Crystal record: Ni4MgSi (P-6m2)

Ni4MgSi was derived from Ni4InSi (P-6m2; itself made from Ni2In by substitution) by replacing In by Mg.

The geometry is from PBE (Quantum ESPRESSO, 60 Ry cutoff) under symmetry constraints. Values from the machine-learned potential SevenNet-l3i5 and PBEsol (VASP) follow a separate relaxation.

Computing times, on virtual CPUs of a shared server
Method | k-points | One run
PBE (Quantum ESPRESSO) | 10×10×7 | 96 s on 4 CPUs
PBEsol (VASP) | 10×10×7 | not given
revTPSS (VASP) | 10×10×7 | not given
SevenNet-l3i5 | n/a | under 1 s on 1 CPU
One run is the wall time to compute the 6-atom cell from scratch, at fixed geometry with those k-points, plus any analysis of its bands, orbitals and charges, which differs between methods.

A machine-learned potential finds that this structure, once disturbed, distorts and gains at least 52 meV per atom. The density of states is a broadened average over interpolated bands, and can be 20% or more from the value at the Fermi level itself. The properties listed below are for a state with no moment on Ni.

data_Ni4MgSi
_symmetry_space_group_name_H-M 'P-6m2'
_symmetry_Int_Tables_number 187
_cell_length_a 4.035
_cell_length_b 4.035
_cell_length_c 4.987
_cell_angle_alpha 90
_cell_angle_beta 90
_cell_angle_gamma 120
loop_
_atom_site_label
_atom_site_fract_x
_atom_site_fract_y
_atom_site_fract_z
Si1 0.3333 0.6667 0.5
Ni1 0 0 0.257
Ni2 0.6667 0.3333 0.5
Ni3 0.3333 0.6667 0
Mg1 0.6667 0.3333 0

At 0 K, SevenNet-l3i5 finds it unstable, with imaginary vibration at the zone centre (down to 56i cm⁻¹).

Property | PBE | SevenNet-l3i5 | PBEsol
Formation energy (eV/atom) | −0.240 | −0.308 | −0.284
Volume per atom (Å³) | 11.72 | 11.62 | 11.28
Bulk modulus (GPa) | n/a | 175 | n/a
Density of states at E_F (states/eV per atom) | 0.62 | n/a | 0.60

It has no band gap in PBE, and the states at the Fermi level are mainly Ni d.